YInSe2 (R-3m)

The starting structure is a calculated one, made by putting other elements into a structure from the Materials Project or the Crystallography Open Database and relaxing it with the learned potential PET-OMat.

VASP relaxed the cell in PBEsol, with PBE PAW potentials (Se, Y_sv, In_d), a 500 eV cutoff, Gaussian smearing of 0.02 eV, at least 30 steps in each loop of a response to a field. That geometry also served for the hybrid HSE06 (VASP). A copy was also relaxed with the machine-learned potential PET-OMat-S and r2SCAN (VASP).

Computing times, on virtual CPUs of a shared AMD EPYC server
Method | k-points | One run
PBEsol (VASP) | 8×8×8 | 65 s on 1 CPU
r2SCAN (VASP) | 8×8×8 | 2.1 min on 1 CPU
HSE06 (VASP) | 5×5×5 | 11 min on 6 CPUs
M06-SX (VASP) | 5×5×5 | 11 min on 6 CPUs
PET-OMat-S | n/a | under 1 s on 1 CPU
One run is the wall time to compute the 4-atom cell from scratch, at fixed geometry with those k-points, plus any analysis of its bands, orbitals and charges, which differs between methods.

The crystal is trigonal, R-3m (No. 166, hexagonal axes), with a = 4.062 Å, c = 22.803 Å. Its sites are Se 6c (0, 0, 0.2624); Y 3a (0, 0, 0); In 3b (0, 0, 1/2). Y has 6 Se at 2.85 Å; In has 6 Se at 3.20 Å.

At 0 K, PBEsol finds no imaginary vibration at the zone centre.

Band gap (eV): PBEsol gives 0.38, HSE06 gives 0.98, r2SCAN gives 1.03
Formation energy (eV/atom): PBEsol gives −1.291, PET-OMat-S gives −1.325, r2SCAN gives −1.518
Volume per atom (Å³): PBEsol gives 27.16, PET-OMat-S gives 28.92, r2SCAN gives 28.61
Bulk modulus (GPa): PBEsol gives 43, PET-OMat-S gives 37
Harmonic-mean electron mass (m_e): r2SCAN gives 0.703
Harmonic-mean hole mass (m_e): PBEsol gives 0.19, r2SCAN gives 0.23
Shear modulus (GPa): PBEsol gives 25, PET-OMat-S gives 22
Debye temperature from elasticity (K): PBEsol gives 236, PET-OMat-S gives 221
Highest TO phonon at Γ (cm⁻¹): PBEsol gives 202, PET-OMat-S gives 192, r2SCAN gives 201

In PBEsol the gap is indirect; the valence edge is mainly Se p and In s; the conduction edge is mainly Y d.